Relaxed structures: HgZnSiSe4

One point defect at a time was put into HgZnSiSe4: Si vacancy; Si-on-Se antisite; Hg vacancy. The perfect cell has 35 atoms. Its lattice was held, and the atoms relaxed.

A neutral Si vacancy in HgZnSiSe4 (I-4), 35-atom cell, relaxed in PBE:
{"group": "I-4", "cell": {"a": 13.418, "c": 10.466}, "sites": [["Hg", "2b", 0, 0, 0.5], ["Hg", "8g", 0.1039, 0.2992, 0.9808], ["Se", "8g", 0.0256, 0.587, 0.3934], ["Se", "8g", 0.0418, 0.1597, 0.6413], ["Se", "8g", 0.0489, 0.1443, 0.1396], ["Se", "8g", 0.0637, 0.6623, 0.8382], ["Se", "8g", 0.2271, 0.2529, 0.362], ["Si", "8g", 0.1064, 0.8095, 0.7455], ["Zn", "2a", 0, 0, 0], ["Zn", "8g", 0.0946, 0.3088, 0.5178]]}

A neutral Si-on-Se antisite in HgZnSiSe4 (I-4), 35-atom cell, relaxed in PBE:
35
Lattice="0 0 -10.4656 3.0003 9.0008 5.2328 9.0008 -3.0003 5.2328" pbc="T T T"
Si 2.967 0.064 -7.815
Se 1.629 1.563 -6.698
Hg 5.976 -0.062 -5.31
Zn 8.927 -2.975 -5.104
Zn 2.965 2.933 -5.137
Hg 0.117 -0.034 -4.922
Se 7.454 -1.59 -3.697
Se 4.524 1.575 -3.745
Se 1.524 4.323 -3.653
Se 4.48 7.703 -3.689
Si 6.075 2.903 -2.681
Se 4.735 4.428 -1.648
Se 7.312 7.483 -1.566
Se 4.555 -1.441 -1.511
Se 1.242 1.427 -1.488
Se 7.404 1.43 -1.502
Se 10.591 4.5 -1.305
Hg 3.144 2.794 -0.227
Zn 5.97 5.979 -0.088
Zn 5.965 0.014 -0.04
Hg 8.907 2.95 0.173
Se 2.123 5.179 1.026
Si 4.032 6.811 1.003
Se 7.453 -1.276 1.484
Se 4.533 1.363 1.52
Se 7.389 4.711 1.486
Si 8.963 0.015 2.635
Si 8.912 6.049 2.592
Si 3.136 6.126 2.985
Se 10.292 4.633 3.667
Se 7.669 1.528 3.775
Se 4.343 4.463 3.953
Zn 9.015 3.132 5.094
Hg 6.083 6.021 5.368
Se 7.611 4.288 6.753

A neutral Hg vacancy in HgZnSiSe4 (I-4), 35-atom cell, spin-polarized, relaxed in PBE:
{"group": "I-4", "cell": {"a": 13.418, "c": 10.466}, "sites": [["Hg", "8g", 0.0996, 0.2971, 0.0005], ["Se", "8g", 0.032, 0.1521, 0.6196], ["Se", "8g", 0.0382, 0.644, 0.3601], ["Se", "8g", 0.054, 0.1377, 0.1455], ["Se", "8g", 0.0608, 0.6564, 0.8543], ["Se", "8g", 0.2385, 0.2482, 0.3574], ["Si", "2c", 0, 0.5, 0.25], ["Si", "8g", 0.0993, 0.8008, 0.7442], ["Zn", "2a", 0, 0, 0], ["Zn", "8g", 0.0996, 0.2976, 0.5068]]}
